Sr5CaAg4Li2 (C2/m)

Sr5CaAg4Li2 was modelled from Ca3Ag2Zn (Cmmm) by replacing 83.3% of the Ca by Sr in an ordered pattern, then replacing Zn by Li.

Method
The geometry is from r2SCAN (500 eV cutoff) under symmetry constraints. Values from the hybrid HSE06, PBEsol and the machine-learned potential PET-OMat-S follow a separate relaxation.

Computing times, on virtual CPUs of a shared AMD EPYC server
Method | k-points | One run
r2SCAN | 5×5×4 | 2.1 min on 1 CPU
PBEsol | 5×5×4 | 97 s on 1 CPU
r2SCAN+SOC | 5×5×4 | 2.3 min on 4 CPUs
HSE06 | 5×5×4 | 3.9 min on 8 CPUs
PET-OMat-S | n/a | under 1 s on 1 CPU
One run is the wall time to compute the 12-atom cell from scratch, at fixed geometry with those k-points, plus any analysis of its bands, orbitals and charges, which differs between methods.

HSE06 tends to make a metal's bands too wide and its moments too large, so a GGA is often nearer to measurement. The density of states is a broadened average over interpolated bands, and can be 20% or more from the value at the Fermi level itself.

Structure
The crystal is monoclinic (C2/m). Its primitive cell in fractional coordinates:
a, b, c = 6.836, 6.836, 8.812 Å; α, β, γ = 104.6°, 75.4°, 109.43°
Sr 0 0 0
Sr 0.1619 0.8381 0.3504
Sr 0.6625 0.3375 0.3489
Sr 0.3375 0.6625 0.6511
Sr 0.8381 0.1619 0.6496
Ca 0.5 0.5 0
Li 0.5 0 0
Li 0 0.5 0
Ag 0.3368 0.1813 0.6913
Ag 0.8187 0.6632 0.6913
Ag 0.6632 0.8187 0.3087
Ag 0.1813 0.3368 0.3087

Properties
Property | r2SCAN | HSE06 | PBEsol | PET-OMat-S
Formation energy (eV/atom) | −0.149 | −0.138 | −0.147 | −0.185
Volume per atom (Å³) | 30.78 | 32.21 | 29.30 | 31.36
Bulk modulus (GPa) | n/a | n/a | 26 | 23
Density of states within 0.4 eV of E_F (states/eV per atom) | 0.75 | 0.68 | 0.77 | n/a
Shear modulus (GPa) | n/a | n/a | 12 | 9
Debye temperature from elasticity (K) | n/a | n/a | 180 | 155
Highest phonon at Γ (cm⁻¹) | 276 | n/a | 275 | 259

It has no band gap in r2SCAN. It has none in HSE06 either.

Stability
At 0 K, r2SCAN finds no imaginary vibration at the zone centre.